Relaxed structures: Ge3N4

One point defect at a time was put into Ge3N4: Ge vacancy (site 2 of 2); O interstitial. The perfect cell has 28 atoms. Its lattice was held, and the atoms relaxed.

A neutral Ge vacancy (site 2 of 2) in Ge3N4 (P31c), 28-atom cell, spin-polarized, relaxed in r2SCAN (VASP):
27
Lattice="0 0 5.946 8.2231 0 0 -4.1115 7.1214 0" pbc="T T T"
N -1.209 2.778 0.024
Ge -2.683 5.916 0.135
Ge 2.394 6.491 0.121
Ge 0.33 1.787 0.159
N 2.091 4.679 0.18
N 4.123 7.086 0.154
N 4.134 2.41 1.003
Ge 3.875 0.61 1.354
Ge 5.815 3.079 1.37
Ge 2.69 3.476 1.426
N 5.615 0.028 1.589
N 1.396 2.181 1.556
N -2.716 4.871 1.631
N 3.058 0.402 3.008
N 6.448 2.425 2.976
Ge 6.505 0.596 3.106
Ge 1.408 1.196 3.094
N 2.951 4.277 3.093
Ge 4.506 5.312 3.122
N -4.097 7.105 3.095
N -0.131 4.83 3.636
Ge -1.326 3.609 4.323
Ge -0.207 6.538 4.327
N 0.92 2.314 4.448
N -2.768 4.816 4.603
N 1.517 7.112 4.583
N -1.083 6.826 5.935

A neutral Ge vacancy (site 2 of 2) in Ge3N4 (P31c), 28-atom cell, spin-polarized, relaxed in PBE (GPAW):
27
Lattice="0 0 6.0254 8.3299 0 0 -4.165 7.2139 0" pbc="T T T"
N -1.224 2.796 0.038
Ge 0.347 1.81 0.144
Ge -2.706 5.967 0.13
Ge 2.405 6.55 0.135
N 2.107 4.727 0.169
N 4.175 7.16 0.168
N 4.184 2.446 1.008
Ge 3.897 0.633 1.389
Ge 5.892 3.101 1.39
Ge 2.721 3.538 1.443
N 5.671 0.041 1.614
N 1.435 2.191 1.569
N -2.723 4.922 1.655
N 6.544 2.439 3.013
N 3.085 0.44 3.072
N 2.968 4.389 3.103
N -4.142 7.18 3.13
Ge 6.584 0.585 3.155
Ge 1.406 1.255 3.167
Ge 4.58 5.348 3.164
N -0.133 4.92 3.653
Ge -1.245 3.612 4.375
Ge -0.225 6.631 4.391
N 0.861 2.404 4.496
N 5.689 0.004 4.663
N -2.755 4.854 4.654
N -1.11 6.927 6.019

A neutral O interstitial in Ge3N4 (P31c), 28-atom cell, relaxed in r2SCAN (VASP):
29
Lattice="0 0 5.946 8.2231 0 0 -4.1115 7.1214 0" pbc="T T T"
N 2.334 4.644 0.046
N -1.21 2.714 0.057
N -1.131 6.88 0.056
Ge 0.36 1.784 0.176
Ge -2.696 5.931 0.209
Ge 2.386 6.491 0.163
N 4.116 7.103 0.188
N 4.179 2.366 0.892
Ge 3.897 0.616 1.388
Ge 5.819 3.043 1.405
Ge 2.756 3.428 1.377
N 5.623 0.002 1.627
N 1.385 2.216 1.606
N -2.676 4.853 1.667
N 3.061 0.46 3.024
N 6.446 2.395 3.023
N 3.253 4.071 3.026
Ge 6.5 0.554 3.144
Ge 1.388 1.197 3.126
O 0.83 4.627 3.22
Ge 4.584 5.298 3.157
N -4.088 7.084 3.152
N -0.365 4.881 3.925
Ge 2.021 3.909 4.346
Ge -1.517 3.571 4.41
Ge -0.29 6.643 4.4
N 1.295 2.254 4.613
N 1.49 7.068 4.613
N 5.369 4.809 4.724

A neutral O interstitial in Ge3N4 (P31c), 28-atom cell, relaxed in PBE (GPAW):
29
Lattice="0 0 6.0254 8.3299 0 0 -4.165 7.2139 0" pbc="T T T"
N -1.221 2.759 0.062
N 2.357 4.706 0.064
N -1.146 6.962 0.06
Ge 0.363 1.808 0.185
Ge -2.733 6.006 0.21
Ge 2.413 6.579 0.17
N 4.167 7.196 0.195
N 4.231 2.396 0.883
Ge 3.939 0.63 1.411
Ge 5.889 3.077 1.427
Ge 2.798 3.472 1.408
N 1.411 2.241 1.631
N 5.687 0.003 1.653
N -2.723 4.91 1.684
N 3.102 0.481 3.075
N 6.525 2.423 3.066
N 3.314 4.1 3.085
Ge 6.578 0.561 3.189
Ge 1.403 1.214 3.174
Ge 4.646 5.368 3.198
N 4.184 7.177 3.199
O 0.855 4.691 3.263
N -0.375 4.949 3.882
Ge 2.055 3.961 4.42
Ge -1.513 3.622 4.464
Ge -0.3 6.718 4.458
N 1.298 2.29 4.678
N 1.503 7.156 4.68
N 5.459 4.876 4.778
